Crystal record: CrAl5 (R-3c)

CrAl5 was modelled from VAl5 (R-3c; itself made from MoAl5 by substitution) by replacing V by Cr.

How was it computed?
PBE: plane-wave DFT (VASP), gave the structure
PET-OMat-S: machine-learned potential, relaxed for itself

Computing times, on virtual CPUs of a shared server
Method | k-points | One run
PBE (VASP) | 8×8×8 | 3.3 min on 2 CPUs
PET-OMat-S | n/a | under 1 s on 1 CPU
One run is the wall time to compute the 12-atom cell from scratch, at fixed geometry with those k-points, plus any analysis of its bands, orbitals and charges, which differs between methods.

The density of states is a broadened average over interpolated bands, and can be 20% or more from the value at the Fermi level itself. The properties listed below are for a state with no moment on Cr.

Where are the atoms?
data_CrAl5
_symmetry_space_group_name_H-M 'R-3c'
_symmetry_Int_Tables_number 167
_cell_length_a 4.873
_cell_length_b 4.873
_cell_length_c 25.868
_cell_angle_alpha 90
_cell_angle_beta 90
_cell_angle_gamma 120
loop_
_atom_site_label
_atom_site_fract_x
_atom_site_fract_y
_atom_site_fract_z
Al1 0 0 0.1694
Al2 0 0.6495 0.25
Cr1 0 0 0

What is known of its stability?
At 0 K, PET-OMat-S finds no imaginary vibration in a supercell of 48 atoms.

What does the calculation predict?
Formation energy (eV/atom): PBE gives −0.099, PET-OMat-S gives −0.095
Volume per atom (Å³): PBE gives 14.78, PET-OMat-S gives 14.85
Bulk modulus (GPa): PET-OMat-S gives 95
Density of states within 0.4 eV of E_F (states/eV per atom): PBE gives 0.37

It has no band gap in PBE, and the states at the Fermi level are mainly Cr d.